Relaxed structures: GaSF

In a sheet of GaSF, one S atom in 12 was replaced by P, Br or I. All runs used one cell of 36 atoms, in which the atoms and the in-plane lattice relaxed.

A sheet of GaSF, relaxed in r2SCAN:
36
Lattice="0 12.5754 0 -10.8906 -6.2877 0 0 0 15.73" pbc="T T F"
F -9.075 -3.144 6.536
F -5.445 -3.144 6.536
F -7.26 0 6.536
F -3.63 0 6.536
F 0 0 6.536
F -9.075 3.144 6.536
F -5.445 3.144 6.536
F -1.815 3.144 6.536
F -7.26 6.288 6.536
F -3.63 6.288 6.536
F 0 6.288 6.536
F -1.815 9.432 6.536
Ga -9.075 -3.144 8.255
Ga -5.445 -3.144 8.255
Ga -7.26 0 8.255
Ga -3.63 0 8.255
Ga 0 0 8.255
Ga -9.075 3.144 8.255
Ga -5.445 3.144 8.255
Ga -1.815 3.144 8.255
Ga -7.26 6.288 8.255
Ga -3.63 6.288 8.255
Ga 0 6.288 8.255
Ga -1.815 9.432 8.255
S -7.26 -4.192 9.234
S -9.075 -1.048 9.234
S -5.445 -1.048 9.234
S -1.815 -1.048 9.234
S -7.26 2.096 9.234
S -3.63 2.096 9.234
S 0 2.096 9.234
S -9.075 5.24 9.234
S -5.445 5.24 9.234
S -1.815 5.24 9.234
S -3.63 8.384 9.234
S 0 8.384 9.234

A sheet of GaSF, relaxed in r2SCAN+D4:
36
Lattice="0 12.5366 0 -10.857 -6.2683 0 0 0 15.73" pbc="T T F"
F -9.048 -3.134 6.534
F -5.429 -3.134 6.534
F -7.238 0 6.534
F -3.619 0 6.534
F 0 0 6.534
F -9.048 3.134 6.534
F -5.429 3.134 6.534
F -1.81 3.134 6.534
F -7.238 6.268 6.534
F -3.619 6.268 6.534
F 0 6.268 6.534
F -1.81 9.402 6.534
Ga -9.048 -3.134 8.254
Ga -5.429 -3.134 8.254
Ga -7.238 0 8.254
Ga -3.619 0 8.254
Ga 0 0 8.254
Ga -9.048 3.134 8.254
Ga -5.429 3.134 8.254
Ga -1.81 3.134 8.254
Ga -7.238 6.268 8.254
Ga -3.619 6.268 8.254
Ga 0 6.268 8.254
Ga -1.81 9.402 8.254
S -7.238 -4.179 9.238
S -9.048 -1.045 9.238
S -5.429 -1.045 9.238
S -1.81 -1.045 9.238
S -7.238 2.089 9.238
S -3.619 2.089 9.238
S 0 2.089 9.238
S -9.048 5.224 9.238
S -5.429 5.224 9.238
S -1.81 5.224 9.238
S -3.619 8.358 9.238
S 0 8.358 9.238

A sheet of GaSF, relaxed in HISS:
36
Lattice="0 12.5663 0 -10.8827 -6.2831 0 0 0 15.73" pbc="T T F"
F -9.069 -3.142 6.552
F -5.441 -3.142 6.552
F -7.255 0 6.552
F -3.628 0 6.552
F 0 0 6.552
F -9.069 3.142 6.552
F -5.441 3.142 6.552
F -1.814 3.142 6.552
F -7.255 6.283 6.552
F -3.628 6.283 6.552
F 0 6.283 6.552
F -1.814 9.425 6.552
Ga -9.069 -3.142 8.261
Ga -5.441 -3.142 8.261
Ga -7.255 0 8.261
Ga -3.628 0 8.261
Ga 0 0 8.261
Ga -9.069 3.142 8.261
Ga -5.441 3.142 8.261
Ga -1.814 3.142 8.261
Ga -7.255 6.283 8.261
Ga -3.628 6.283 8.261
Ga 0 6.283 8.261
Ga -1.814 9.425 8.261
S -7.255 -4.189 9.212
S -9.069 -1.047 9.212
S -5.441 -1.047 9.212
S -1.814 -1.047 9.212
S -7.255 2.094 9.212
S -3.628 2.094 9.212
S 0 2.094 9.212
S -9.069 5.236 9.212
S -5.441 5.236 9.212
S -1.814 5.236 9.212
S -3.628 8.378 9.212
S 0 8.378 9.212

Br substituting for S in a sheet of GaSF, 1 in 12, relaxed in r2SCAN:
36
Lattice="0 12.7947 0 -11.0805 -6.3973 0 0 0 15.73" pbc="T T F"
F -9.421 -3.307 6.526
F 0 0.217 6.526
F -1.659 3.09 6.526
F -5.635 -3.133 6.559
F -7.378 -0.114 6.559
F -3.672 0.012 6.554
F -9.337 3.248 6.559
F -5.446 3.264 6.559
F -3.703 6.283 6.559
F -7.408 6.41 6.554
F 0 6.373 6.554
F -1.743 9.645 6.559
Ga -9.024 -3.078 8.175
Ga -2.057 3.32 8.175
Ga 0 12.552 8.175
Ga -5.516 -3.159 8.28
Ga -7.341 0.001 8.28
Ga -3.689 0.002 8.278
Ga -9.256 3.158 8.28
Ga -5.565 3.238 8.28
Ga -7.391 6.4 8.278
Ga -3.74 6.399 8.28
Ga 0 6.393 8.278
Ga -1.825 9.555 8.28
S -7.366 -4.233 9.208
S -9.196 -1.064 9.208
S -7.387 2.132 9.184
S -3.714 2.165 9.208
S -9.251 5.297 9.208
S -1.885 5.333 9.208
S -3.693 8.53 9.184
S -1.829 11.694 9.208
S -5.528 -1.059 9.252
Br 0 2.132 9.294
S -5.553 5.338 9.252
S 0 8.515 9.252

Br substituting for S in a sheet of GaSF, 1 in 12, relaxed in PBEsol:
36
Lattice="0 12.7438 0 -11.0364 -6.3719 0 0 0 15.73" pbc="T T F"
F -9.354 -3.277 6.503
F -5.613 -3.13 6.549
F -7.356 -0.11 6.549
F -3.654 0.014 6.549
F 0 0.182 6.503
F -1.682 3.095 6.503
F -9.293 3.24 6.549
F -5.424 3.242 6.549
F -3.68 6.262 6.549
F 0 6.344 6.549
F -7.382 6.386 6.549
F -1.743 9.612 6.549
Ga -8.983 -3.062 8.167
Ga -2.054 3.31 8.167
Ga 0 12.496 8.167
Ga -5.495 -3.149 8.277
Ga -7.314 0.002 8.277
Ga -3.676 0.002 8.281
Ga -9.217 3.147 8.277
Ga -5.542 3.223 8.277
Ga -7.361 6.374 8.281
Ga -3.722 6.374 8.277
Ga 0 6.368 8.281
Ga -1.819 9.519 8.277
S -7.337 -4.215 9.229
S -9.158 -1.06 9.229
S -7.358 2.124 9.204
S -3.7 2.157 9.229
S -9.215 5.275 9.229
S -1.878 5.311 9.229
S -3.679 8.496 9.204
S -1.821 11.647 9.229
S -5.509 -1.057 9.268
Br 0 2.124 9.268
S -5.527 5.315 9.268
S 0 8.486 9.268

Br substituting for S in a sheet of GaSF, 1 in 12, relaxed in r2SCAN+D4:
36
Lattice="0 12.7515 0 -11.0432 -6.3758 0 0 0 15.73" pbc="T T F"
F -9.403 -3.304 6.529
F 0 0.232 6.529
F -1.64 3.072 6.529
F -5.626 -3.123 6.556
F -7.358 -0.123 6.556
F -3.665 0.009 6.553
F -9.311 3.246 6.556
F -5.417 3.253 6.556
F -3.685 6.253 6.556
F -7.378 6.385 6.553
F 0 6.358 6.553
F -1.732 9.621 6.556
Ga -8.998 -3.07 8.176
Ga -2.045 3.306 8.176
Ga 0 12.516 8.176
Ga -5.5 -3.149 8.276
Ga -7.318 -0.001 8.276
Ga -3.678 0.002 8.277
Ga -9.226 3.15 8.276
Ga -5.543 3.227 8.276
Ga -7.365 6.377 8.277
Ga -3.725 6.375 8.276
Ga 0 6.373 8.277
Ga -1.818 9.526 8.276
S -7.343 -4.22 9.212
S -9.167 -1.061 9.212
S -7.362 2.125 9.181
S -3.7 2.155 9.212
S -9.219 5.281 9.212
S -1.876 5.315 9.212
S -3.681 8.501 9.181
S -1.824 11.657 9.212
S -5.511 -1.056 9.256
Br 0 2.125 9.31
S -5.532 5.319 9.256
S 0 8.489 9.256

Br substituting for S in a sheet of GaSF, 1 in 12, relaxed in HSE06:
36
Lattice="0 12.8514 0 -11.1296 -6.4257 0 0 0 15.73" pbc="T T F"
F -9.46 -3.32 6.534
F 0 0.214 6.534
F -1.67 3.106 6.534
F -5.654 -3.158 6.559
F -7.417 -0.105 6.559
F -3.684 0.015 6.557
F -9.366 3.263 6.559
F -5.476 3.267 6.559
F -3.712 6.321 6.559
F -7.445 6.44 6.557
F 0 6.396 6.557
F -1.763 9.689 6.559
Ga -9.062 -3.09 8.181
Ga -2.067 3.335 8.181
Ga 0 12.606 8.181
Ga -5.538 -3.175 8.279
Ga -7.374 0.004 8.279
Ga -3.704 0.003 8.28
Ga -9.294 3.171 8.279
Ga -5.592 3.251 8.279
Ga -7.426 6.429 8.28
Ga -3.756 6.43 8.279
Ga 0 6.419 8.28
Ga -1.836 9.596 8.279
S -7.397 -4.25 9.205
S -9.234 -1.068 9.205
S -5.552 -1.063 9.242
S -7.42 2.142 9.182
S -3.733 2.175 9.205
S -9.292 5.318 9.205
S -5.578 5.362 9.242
S -1.895 5.358 9.205
S -3.71 8.568 9.182
S 0 8.553 9.242
S -1.838 11.744 9.205
Br 0 2.142 9.297

I substituting for S in a sheet of GaSF, 1 in 12, spin-polarized, relaxed in r2SCAN:
36
Lattice="0 12.8411 0 -11.1207 -6.4205 0 0 0 15.73" pbc="T T F"
F -5.581 -3.186 6.519
F -7.403 -0.03 6.519
F -3.673 0.02 6.484
F -9.298 3.216 6.519
F -5.54 3.234 6.519
F -7.448 6.44 6.484
F -3.718 6.391 6.519
F 0 6.381 6.484
F -1.823 9.636 6.519
F -9.58 -3.391 6.672
F 0 0.361 6.672
F -1.541 3.03 6.672
Ga -7.365 0.031 8.243
Ga -3.707 0 8.205
Ga -9.265 3.152 8.243
Ga -5.611 3.238 8.243
Ga -7.414 6.421 8.205
Ga 0 6.42 8.205
Ga -3.756 6.451 8.243
Ga -1.855 9.573 8.243
Ga -5.509 9.658 8.243
Ga -9.071 -3.097 8.285
Ga -2.049 3.323 8.285
Ga 0 12.615 8.285
S -5.531 -1.053 9.179
S -9.241 -0.996 9.182
S -7.414 2.14 9.191
S -3.784 2.125 9.182
S -9.216 5.291 9.182
S -5.59 5.367 9.179
S -1.879 5.425 9.182
S -7.336 8.546 9.182
S 0 8.527 9.179
S -3.707 8.561 9.191
S -1.905 11.711 9.182
I 0 2.14 9.782

I substituting for S in a sheet of GaSF, 1 in 12, spin-polarized, relaxed in PBEsol:
36
Lattice="0 12.7897 0 -11.0762 -6.3948 0 0 0 15.73" pbc="T T F"
F -5.558 -3.174 6.519
F -7.374 -0.029 6.519
F -3.654 0.022 6.477
F -9.26 3.203 6.519
F -5.518 3.221 6.519
F -7.423 6.417 6.477
F -3.702 6.366 6.519
F 0 6.35 6.477
F -1.816 9.598 6.519
F -9.503 -3.355 6.628
F 0 0.315 6.628
F -1.574 3.04 6.628
Ga -7.335 0.032 8.25
Ga -3.691 0 8.204
Ga -9.227 3.139 8.25
Ga -5.59 3.224 8.25
Ga -7.385 6.395 8.204
Ga -3.742 6.427 8.25
Ga 0 6.394 8.204
Ga -1.849 9.534 8.25
Ga -5.486 9.619 8.25
Ga -9.025 -3.079 8.261
Ga -2.051 3.316 8.261
Ga 0 12.553 8.261
S -9.207 -0.995 9.201
S -5.505 -1.047 9.203
S -7.384 2.132 9.221
S -3.765 2.116 9.201
S -9.18 5.273 9.201
S -5.571 5.348 9.203
S -1.869 5.4 9.201
S -7.311 8.511 9.201
S -3.692 8.526 9.221
S 0 8.488 9.203
S -1.896 11.668 9.201
I 0 2.132 9.724

I substituting for S in a sheet of GaSF, 1 in 12, spin-polarized, relaxed in r2SCAN+D4:
36
Lattice="0 12.7991 0 -11.0843 -6.3995 0 0 0 15.73" pbc="T T F"
F -5.569 -3.18 6.516
F -7.386 -0.033 6.516
F -3.661 0.019 6.483
F -9.267 3.213 6.516
F -5.515 3.22 6.516
F -7.423 6.419 6.483
F -3.699 6.366 6.516
F 0 6.361 6.483
F -1.817 9.613 6.516
F -9.554 -3.383 6.673
F 0 0.366 6.673
F -1.531 3.017 6.673
Ga -7.342 0.029 8.24
Ga -3.694 0 8.204
Ga -9.235 3.144 8.24
Ga -5.591 3.226 8.24
Ga -7.39 6.4 8.204
Ga -3.742 6.429 8.24
Ga 0 6.399 8.204
Ga -1.849 9.543 8.24
Ga -5.493 9.626 8.24
Ga -9.044 -3.089 8.285
Ga -2.04 3.311 8.285
Ga 0 12.577 8.285
S -5.514 -1.05 9.18
S -9.213 -0.993 9.187
S -7.39 2.133 9.191
S -3.771 2.117 9.187
S -9.185 5.275 9.187
S -5.57 5.349 9.18
S -1.872 5.407 9.187
S -7.314 8.517 9.187
S -3.695 8.533 9.191
S 0 8.5 9.18
S -1.899 11.675 9.187
I 0 2.133 9.79

I substituting for S in a sheet of GaSF, 1 in 12, spin-polarized, relaxed in HSE06:
36
Lattice="0 12.8964 0 -11.1686 -6.4482 0 0 0 15.73" pbc="T T F"
F -5.614 -3.206 6.524
F -7.445 -0.035 6.524
F -3.679 0.025 6.49
F -9.338 3.241 6.524
F -5.554 3.242 6.524
F -3.724 6.413 6.524
F 0 6.397 6.49
F -7.49 6.474 6.49
F -1.831 9.689 6.524
F -9.596 -3.391 6.666
F 0 0.333 6.666
F -1.573 3.058 6.666
Ga -7.397 0.03 8.245
Ga -3.719 0.002 8.209
Ga -9.305 3.166 8.245
Ga -5.635 3.251 8.245
Ga 0 6.443 8.209
Ga -7.45 6.451 8.209
Ga -3.772 6.478 8.245
Ga -1.863 9.615 8.245
Ga -5.534 9.7 8.245
Ga -9.101 -3.105 8.283
Ga -2.068 3.343 8.283
Ga 0 12.658 8.283
S -5.552 -1.056 9.172
S -9.28 -1.002 9.184
S -7.446 2.149 9.186
S -3.8 2.137 9.184
S -9.258 5.313 9.184
S -5.616 5.392 9.172
S -1.889 5.446 9.184
S -7.369 8.585 9.184
S -3.723 8.598 9.186
S 0 8.56 9.172
S -1.911 11.761 9.184
I 0 2.149 9.757

I substituting for S in a sheet of GaSF, 1 in 12, spin-polarized, relaxed in HISS:
36
Lattice="0 12.8329 0 -11.1137 -6.4165 0 0 0 15.73" pbc="T T F"
F -5.578 -3.188 6.541
F -7.402 -0.029 6.541
F -3.662 0.025 6.507
F -9.29 3.217 6.541
F -5.535 3.229 6.541
F -7.452 6.441 6.507
F -3.711 6.388 6.541
F 0 6.367 6.507
F -1.824 9.633 6.541
F -9.548 -3.374 6.673
F 0 0.331 6.673
F -1.566 3.043 6.673
Ga -3.7 0.003 8.217
Ga -7.414 6.419 8.217
Ga 0 6.411 8.217
Ga -5.506 -3.179 8.255
Ga -9.047 -3.084 8.276
Ga -7.359 0.029 8.255
Ga -9.261 3.15 8.255
Ga -5.608 3.237 8.255
Ga -2.067 3.332 8.276
Ga -3.755 6.446 8.255
Ga -1.852 9.566 8.255
Ga 0 12.585 8.276
S -5.525 -1.051 9.157
S -9.231 -1.001 9.163
S -7.409 2.139 9.171
S -3.779 2.131 9.163
S -9.217 5.287 9.163
S -5.588 5.365 9.157
S -1.882 5.415 9.163
S -7.335 8.547 9.163
S 0 8.519 9.157
S -3.705 8.555 9.171
S -1.896 11.703 9.163
I 0 2.139 9.721
